Relaxed structures: HgZn3S4

In HgZn3S4, one Zn atom in 12 (site 1 of 2) was replaced by Cu, Cd or In. All runs used one cell of 32 atoms, in which the atoms and the lattice relaxed.

HgZn3S4 (Pmn21), relaxed in r2SCAN+rVV10:
{"group": "Pmn2_1", "cell": {"a": 7.75, "b": 6.708, "c": 6.377}, "sites": [["Hg", "2a", 0, 0.835, 0.9978], ["S", "2a", 0, 0.1912, 0.1387], ["S", "2a", 0, 0.8397, 0.6004], ["S", "4b", 0.2352, 0.3431, 0.6405], ["Zn", "2a", 0, 0.1746, 0.5033], ["Zn", "4b", 0.2494, 0.6643, 0.5052]]}

Cu substituting for Zn (site 1 of 2) in HgZn3S4 (Pmn21), 1 in 12, spin-polarized, relaxed in r2SCAN:
32
Lattice="0 -6.758 -6.4165 0 6.7471 -6.4049 7.7128 -0.0055 -6.4107" pbc="T T T"
S 5.971 2.316 -15.114
Zn 5.795 -4.501 -12.798
Zn 3.856 -1.197 -12.797
Zn 5.792 2.255 -12.779
S 3.854 1.063 -12.172
S 2.034 -2.338 -11.923
S 5.674 -2.342 -11.919
S 5.679 4.415 -11.918
Hg 3.912 -5.642 -9.627
Zn 1.904 -2.276 -9.589
Zn 5.796 -2.272 -9.587
Hg 3.801 1.11 -9.622
Cu 0 1.193 -9.595
Zn 1.917 4.48 -9.581
Zn 5.809 4.477 -9.584
S 0 -1.06 -8.991
S 1.834 -4.445 -8.728
S 3.851 -1.295 -8.726
S 1.742 2.322 -8.703
S 5.879 2.307 -8.722
S 3.862 5.457 -8.72
Hg 0 -1.139 -6.479
Zn 1.918 -4.496 -6.388
Zn 3.857 -1.191 -6.387
Zn 1.92 2.26 -6.368
Hg 0 5.684 -6.411
S 3.859 1.069 -5.762
S 0 -5.471 -5.504
S 2.039 -2.337 -5.508
S 0 1.254 -5.515
Zn 0 1.174 -3.186
S 0 -1.073 -2.557

Cu substituting for Zn (site 1 of 2) in HgZn3S4 (Pmn21), 1 in 12, spin-polarized, relaxed in PBEsol (doubtful):
32
Lattice="0 -6.6934 -6.3675 0 6.6757 -6.3488 7.6743 -0.0088 -6.3582" pbc="T T T"
S 5.927 2.259 -15.003
Zn 5.771 -4.47 -12.692
Zn 3.836 -1.185 -12.694
Zn 5.756 2.228 -12.692
S 3.835 1.053 -12.061
S 2.02 -2.314 -11.828
S 5.648 -2.321 -11.825
S 5.654 4.371 -11.819
Hg 3.881 -5.578 -9.539
Zn 5.759 -2.273 -9.504
Zn 1.888 -2.247 -9.507
Hg 3.793 1.107 -9.529
Cu 0 1.162 -9.526
Zn 1.915 4.411 -9.495
Zn 5.787 4.438 -9.498
S 0 -1.033 -8.913
S 1.814 -4.404 -8.658
S 3.831 -1.283 -8.659
S 3.843 5.402 -8.65
S 1.748 2.268 -8.645
S 5.86 2.281 -8.648
Hg 0 -1.127 -6.418
Hg 0 5.625 -6.358
Zn 1.903 -4.461 -6.333
Zn 3.838 -1.176 -6.336
Zn 1.919 2.237 -6.334
S 3.839 1.062 -5.702
S 2.026 -2.312 -5.467
S 0 1.243 -5.479
S 0 -5.423 -5.443
Zn 0 1.151 -3.168
S 0 -1.08 -2.533

Cu substituting for Zn (site 1 of 2) in HgZn3S4 (Pmn21), 1 in 12, spin-polarized, relaxed in r2SCAN+rVV10:
32
Lattice="0 -6.7269 -6.3949 0 6.7142 -6.3815 7.672 -0.0063 -6.3882" pbc="T T T"
S 5.94 2.304 -15.058
Zn 5.765 -4.482 -12.755
Zn 3.835 -1.193 -12.753
Zn 5.761 2.241 -12.734
S 3.833 1.055 -12.13
S 2.023 -2.33 -11.879
S 5.644 -2.334 -11.875
S 5.649 4.391 -11.873
Hg 3.894 -5.616 -9.599
Zn 1.894 -2.265 -9.556
Zn 5.764 -2.263 -9.553
Hg 3.778 1.105 -9.592
Cu 0 1.185 -9.565
Zn 1.908 4.458 -9.547
Zn 5.778 4.456 -9.55
S 0 -1.051 -8.962
S 1.826 -4.425 -8.696
S 3.83 -1.289 -8.694
S 1.732 2.31 -8.669
S 5.846 2.296 -8.689
S 3.842 5.432 -8.687
Hg 0 -1.135 -6.461
Zn 1.907 -4.476 -6.367
Zn 3.837 -1.187 -6.365
Hg 0 5.655 -6.394
Zn 1.911 2.248 -6.346
S 3.839 1.061 -5.742
S 0 -5.448 -5.482
S 2.028 -2.328 -5.487
S 0 1.244 -5.493
Zn 0 1.17 -3.175
S 0 -1.067 -2.549

Cd substituting for Zn (site 1 of 2) in HgZn3S4 (Pmn21), 1 in 12, relaxed in r2SCAN:
32
Lattice="0 -6.7899 -6.4327 0 6.7968 -6.4399 7.813 0.0034 -6.4363" pbc="T T T"
S 5.864 2.437 -15.122
Zn 5.837 -4.499 -12.883
Zn 3.908 -1.176 -12.848
Zn 5.834 2.307 -12.794
S 3.896 1.091 -12.22
S 2.069 -2.307 -11.955
S 5.727 -2.34 -11.966
S 5.744 4.486 -11.958
Hg 3.927 -5.68 -9.674
Hg 3.886 1.114 -9.678
Zn 1.965 -2.313 -9.613
Zn 5.835 -2.236 -9.623
Cd 0 1.173 -9.637
Zn 5.848 4.48 -9.617
Zn 1.978 4.558 -9.626
S 0 -1.239 -8.937
S 1.853 -4.482 -8.781
S 3.882 -1.269 -8.755
S 5.96 2.311 -8.785
S 3.931 5.524 -8.759
S 1.949 2.434 -8.686
Hg 0 5.636 -6.489
Zn 1.976 -4.502 -6.447
Zn 3.905 -1.179 -6.412
Hg 0 -1.13 -6.381
Zn 1.979 2.303 -6.358
S 3.917 1.087 -5.783
S 0 -5.5 -5.705
S 0 1.304 -5.557
S 2.086 -2.344 -5.529
Zn 0 1.189 -3.205
S 0 -1.086 -2.602

Cd substituting for Zn (site 1 of 2) in HgZn3S4 (Pmn21), 1 in 12, relaxed in PBEsol:
32
Lattice="0 -6.7412 -6.3863 0 6.7473 -6.3928 7.7596 0.0031 -6.3896" pbc="T T T"
S 5.822 2.413 -15.016
Zn 5.796 -4.467 -12.788
Zn 3.881 -1.165 -12.756
Zn 5.795 2.286 -12.701
S 3.87 1.084 -12.124
S 2.051 -2.29 -11.873
S 5.692 -2.321 -11.882
S 5.709 4.455 -11.876
Hg 3.897 -5.639 -9.6
Zn 5.797 -2.221 -9.553
Hg 3.863 1.106 -9.603
Cd 0 1.163 -9.567
Zn 1.963 4.524 -9.557
Zn 1.951 -2.294 -9.546
Zn 5.809 4.45 -9.549
S 0 -1.227 -8.867
S 1.842 -4.451 -8.719
S 3.857 -1.257 -8.695
S 5.918 2.293 -8.722
S 3.903 5.488 -8.698
S 1.937 2.41 -8.627
Zn 1.963 -4.47 -6.398
Zn 3.879 -1.168 -6.366
Hg 0 5.598 -6.437
Hg 0 -1.124 -6.335
Zn 1.965 2.283 -6.312
S 0 -5.465 -5.663
S 3.89 1.081 -5.735
S 2.068 -2.324 -5.492
S 0 1.287 -5.519
Zn 0 1.175 -3.182
S 0 -1.082 -2.576

Cd substituting for Zn (site 1 of 2) in HgZn3S4 (Pmn21), 1 in 12, relaxed in r2SCAN+rVV10:
32
Lattice="0 -6.7571 -6.4089 0 6.7652 -6.4174 7.7734 0.004 -6.4132" pbc="T T T"
S 5.835 2.43 -15.064
Zn 5.807 -4.477 -12.838
Zn 3.888 -1.17 -12.802
Zn 5.805 2.296 -12.746
S 3.877 1.085 -12.177
S 2.058 -2.294 -11.909
S 5.699 -2.329 -11.921
S 5.715 4.467 -11.913
Hg 3.913 -5.652 -9.645
Zn 1.956 -2.302 -9.578
Zn 5.806 -2.222 -9.589
Hg 3.86 1.109 -9.649
Cd 0 1.168 -9.605
Zn 1.968 4.539 -9.593
Zn 5.817 4.46 -9.582
S 0 -1.232 -8.904
S 5.927 2.299 -8.753
S 1.846 -4.462 -8.749
S 3.863 -1.261 -8.722
S 1.938 2.426 -8.651
S 3.911 5.501 -8.726
Hg 0 5.607 -6.472
Zn 1.966 -4.481 -6.425
Zn 3.885 -1.174 -6.389
Hg 0 -1.123 -6.361
Zn 1.969 2.292 -6.333
S 3.897 1.081 -5.764
S 0 -5.475 -5.685
S 2.075 -2.333 -5.507
S 0 1.298 -5.535
Zn 0 1.185 -3.193
S 0 -1.079 -2.595

In substituting for Zn (site 1 of 2) in HgZn3S4 (Pmn21), 1 in 12, relaxed in r2SCAN:
32
Lattice="0 -6.7987 -6.4668 0 6.8112 -6.48 7.8566 0.0062 -6.4734" pbc="T T T"
S 5.911 2.426 -15.221
Zn 5.848 -4.484 -12.943
Zn 3.924 -1.176 -12.927
Zn 5.874 2.312 -12.853
S 3.924 1.096 -12.319
S 2.096 -2.312 -12.019
S 5.738 -2.337 -12.025
S 5.761 4.493 -12.026
Hg 3.988 1.1 -9.754
Hg 3.868 -5.705 -9.748
Zn 1.998 -2.307 -9.682
Zn 5.873 -2.226 -9.688
In 0 1.2 -9.695
Zn 5.859 4.498 -9.688
Zn 1.984 4.579 -9.694
S 0 -1.196 -8.999
S 1.836 -4.46 -8.804
S 3.916 -1.295 -8.797
S 6.021 2.344 -8.81
S 3.94 5.51 -8.804
S 1.946 2.42 -8.748
Hg 0 5.592 -6.554
Zn 2.009 -4.49 -6.47
Zn 3.933 -1.182 -6.453
Hg 0 -1.141 -6.365
Zn 1.983 2.306 -6.38
S 3.932 1.09 -5.846
S 0 -5.492 -5.709
S 2.118 -2.343 -5.552
S 0 1.329 -5.579
Zn 0 1.207 -3.222
S 0 -1.079 -2.641

In substituting for Zn (site 1 of 2) in HgZn3S4 (Pmn21), 1 in 12, relaxed in PBEsol:
32
Lattice="0 -6.7549 -6.4201 0 6.7659 -6.4317 7.7987 0.0055 -6.4259" pbc="T T T"
S 5.852 2.412 -15.107
Zn 5.802 -4.455 -12.854
Zn 3.896 -1.164 -12.832
Zn 5.831 2.294 -12.756
S 3.894 1.09 -12.215
S 2.071 -2.293 -11.939
S 5.704 -2.318 -11.942
S 5.728 4.468 -11.944
Hg 3.858 -5.667 -9.669
Hg 3.941 1.093 -9.675
Zn 1.982 -2.295 -9.613
Zn 5.83 -2.21 -9.617
In 0 1.183 -9.625
Zn 1.968 4.55 -9.623
Zn 5.816 4.465 -9.619
S 0 -1.212 -8.915
S 5.965 2.319 -8.756
S 1.833 -4.441 -8.75
S 3.886 -1.277 -8.738
S 1.947 2.407 -8.681
S 3.913 5.483 -8.743
Hg 0 5.572 -6.495
Zn 1.996 -4.461 -6.428
Zn 3.903 -1.17 -6.407
Hg 0 -1.133 -6.325
Zn 1.968 2.288 -6.33
S 3.904 1.085 -5.789
S 0 -5.464 -5.691
S 2.095 -2.324 -5.516
S 0 1.304 -5.539
Zn 0 1.19 -3.196
S 0 -1.078 -2.606

In substituting for Zn (site 1 of 2) in HgZn3S4 (Pmn21), 1 in 12, relaxed in r2SCAN+rVV10:
32
Lattice="0 -6.7648 -6.4429 0 6.7789 -6.4577 7.8165 0.007 -6.4503" pbc="T T T"
S 5.877 2.419 -15.163
Zn 5.817 -4.462 -12.898
Zn 3.904 -1.169 -12.881
Zn 5.843 2.302 -12.806
S 3.904 1.091 -12.275
S 2.084 -2.298 -11.973
S 5.708 -2.326 -11.979
S 5.733 4.474 -11.981
Hg 3.854 -5.674 -9.717
Zn 5.842 -2.212 -9.653
Hg 3.963 1.098 -9.724
In 0 1.195 -9.663
Zn 5.829 4.478 -9.654
Zn 1.975 4.56 -9.66
Zn 1.987 -2.294 -9.646
S 0 -1.192 -8.961
S 1.828 -4.439 -8.772
S 3.895 -1.285 -8.763
S 5.988 2.333 -8.779
S 3.921 5.487 -8.771
S 1.939 2.412 -8.713
Hg 0 5.565 -6.537
Zn 1.999 -4.469 -6.448
Zn 3.913 -1.176 -6.431
Zn 1.973 2.295 -6.356
Hg 0 -1.137 -6.344
S 3.913 1.084 -5.825
S 0 -5.468 -5.693
S 0 1.322 -5.558
S 2.108 -2.333 -5.529
Zn 0 1.201 -3.213
S 0 -1.073 -2.634
